Relaxed structures: Ni3GeO4

A uniaxial stress strained Ni3GeO4 along [001]. Positive strain is tensile. Indices refer to the conventional cell of the ordered crystal (Cm). On the tetragonal axes of the simpler crystal in which O and Ge aren't told apart, [001] is of the type <111>. The atoms and the rest of the lattice relaxed, so that the only stress is the imposed one.

Ni3GeO4 (Cm), spin-polarized, relaxed in rev-vdW-DF2 (VASP):
{"group": "Cm", "cell": {"a": 4.235, "b": 4.159, "c": 9.165, "beta": 102.92}, "sites": [["Ge", "2a", 0.343, 0.5, 0.9927], ["Ni", "2a", 0.0667, 0, 0.4939], ["Ni", "2a", 0.1801, 0.5, 0.728], ["Ni", "2a", 0.4428, 0, 0.2567], ["O", "2a", 0.0589, 0.5, 0.479], ["O", "2a", 0.1736, 0, 0.7147], ["O", "2a", 0.3173, 0, 0.0334], ["O", "2a", 0.4175, 0.5, 0.2184]]}

Ni3GeO4 (Cm), -2% uniaxial strain along [001], spin-polarized, relaxed in rev-vdW-DF2 (VASP):
{"group": "Cm", "cell": {"a": 4.273, "b": 4.167, "c": 8.979, "beta": 102.17}, "sites": [["Ge", "2a", 0.3492, 0.5, 0.992], ["Ni", "2a", 0.0693, 0, 0.4912], ["Ni", "2a", 0.1791, 0.5, 0.7261], ["Ni", "2a", 0.4412, 0, 0.2577], ["O", "2a", 0.0637, 0.5, 0.4823], ["O", "2a", 0.1736, 0, 0.7148], ["O", "2a", 0.3137, 0, 0.0329], ["O", "2a", 0.4103, 0.5, 0.2199]]}

Ni3GeO4 (Cm), -1% uniaxial strain along [001], spin-polarized, relaxed in rev-vdW-DF2 (VASP):
{"group": "Cm", "cell": {"a": 4.254, "b": 4.163, "c": 9.071, "beta": 102.58}, "sites": [["Ge", "2a", 0.3462, 0.5, 0.9923], ["Ni", "2a", 0.068, 0, 0.4925], ["Ni", "2a", 0.1796, 0.5, 0.727], ["Ni", "2a", 0.442, 0, 0.2572], ["O", "2a", 0.0613, 0.5, 0.4808], ["O", "2a", 0.1735, 0, 0.7147], ["O", "2a", 0.3154, 0, 0.0332], ["O", "2a", 0.414, 0.5, 0.2192]]}

Ni3GeO4 (Cm), +1% uniaxial strain along [001], spin-polarized, relaxed in rev-vdW-DF2 (VASP):
{"group": "Cm", "cell": {"a": 4.22, "b": 4.152, "c": 9.253, "beta": 103.15}, "sites": [["Ge", "2a", 0.1531, 0, 0.9932], ["Ni", "2a", 0.0485, 0, 0.7292], ["Ni", "2a", 0.3128, 0.5, 0.2563], ["Ni", "2a", 0.4287, 0, 0.4951], ["O", "2a", 0.0411, 0.5, 0.7147], ["O", "2a", 0.2153, 0.5, 0.0338], ["O", "2a", 0.2978, 0, 0.2175], ["O", "2a", 0.4197, 0.5, 0.4773]]}

Ni3GeO4 (Cm), +2% uniaxial strain along [001], other dimensions held, spin-polarized, relaxed in rev-vdW-DF2 (VASP):
{"group": "Cm", "cell": {"a": 4.238, "b": 4.159, "c": 9.344, "beta": 103.04}, "sites": [["Ge", "2a", 0.153, 0, 0.9953], ["Ni", "2a", 0.0489, 0, 0.7307], ["Ni", "2a", 0.3122, 0.5, 0.2556], ["Ni", "2a", 0.4294, 0, 0.4959], ["O", "2a", 0.0403, 0.5, 0.7131], ["O", "2a", 0.2174, 0.5, 0.0357], ["O", "2a", 0.2977, 0, 0.2171], ["O", "2a", 0.418, 0.5, 0.4736]]}
